Relaxed structures: Zn2SSe

Biaxial strain was applied to Zn2SSe in the (001) plane. Positive strain is tensile. The atoms and the rest of the lattice relaxed, so that the only stress is the imposed one.

Zn2SSe (P-4m2), +1% biaxial strain in the (001) plane, relaxed in PBE (VASP):
{"group": "P-4m2", "cell": {"a": 3.994, "c": 5.524}, "sites": [["S", "1a", 0, 0, 0], ["Se", "1c", 0.5, 0.5, 0.5], ["Zn", "2g", 0, 0.5, 0.2367]]}

Zn2SSe (P-4m2), +1% biaxial strain in the (001) plane, relaxed in LAK (VASP):
{"group": "P-4m2", "cell": {"a": 3.992, "c": 5.556}, "sites": [["S", "1a", 0, 0, 0], ["Se", "1c", 0.5, 0.5, 0.5], ["Zn", "2g", 0, 0.5, 0.236]]}

Zn2SSe (P-4m2), +2% biaxial strain in the (001) plane, relaxed in PBE (VASP):
{"group": "P-4m2", "cell": {"a": 4.033, "c": 5.46}, "sites": [["S", "1a", 0, 0, 0], ["Se", "1c", 0.5, 0.5, 0.5], ["Zn", "2g", 0, 0.5, 0.2369]]}

Zn2SSe (P-4m2), +2% biaxial strain in the (001) plane, relaxed in LAK (VASP):
{"group": "P-4m2", "cell": {"a": 4.032, "c": 5.488}, "sites": [["S", "1a", 0, 0, 0], ["Se", "1c", 0.5, 0.5, 0.5], ["Zn", "2g", 0, 0.5, 0.2355]]}

Zn2SSe (P-4m2), +3% biaxial strain in the (001) plane, relaxed in PBE (VASP):
{"group": "P-4m2", "cell": {"a": 4.073, "c": 5.394}, "sites": [["S", "1a", 0, 0, 0], ["Se", "1c", 0.5, 0.5, 0.5], ["Zn", "2g", 0, 0.5, 0.2368]]}

Zn2SSe (P-4m2), +3% biaxial strain in the (001) plane, relaxed in LAK (VASP):
{"group": "P-4m2", "cell": {"a": 4.071, "c": 5.428}, "sites": [["S", "1a", 0, 0, 0], ["Se", "1c", 0.5, 0.5, 0.5], ["Zn", "2g", 0, 0.5, 0.2351]]}

Zn2SSe (P-4m2), +3% biaxial strain in the (001) plane, other dimensions held, relaxed in PBE (VASP):
{"group": "P-4m2", "cell": {"a": 4.073, "c": 5.588}, "sites": [["S", "1a", 0, 0, 0], ["Se", "1c", 0.5, 0.5, 0.5], ["Zn", "2g", 0, 0.5, 0.2371]]}

Zn2SSe (P-4m2), +3% biaxial strain in the (001) plane, other dimensions held, relaxed in PBEsol (ABINIT):
{"group": "P-4m2", "cell": {"a": 4.001, "c": 5.492}, "sites": [["S", "1a", 0, 0, 0], ["Se", "1c", 0.5, 0.5, 0.5], ["Zn", "2g", 0, 0.5, 0.2368]]}

Zn2SSe (P-4m2), +3% biaxial strain in the (001) plane, other dimensions held, relaxed in LAK (VASP):
{"group": "P-4m2", "cell": {"a": 4.071, "c": 5.616}, "sites": [["S", "1a", 0, 0, 0], ["Se", "1c", 0.5, 0.5, 0.5], ["Zn", "2g", 0, 0.5, 0.2376]]}
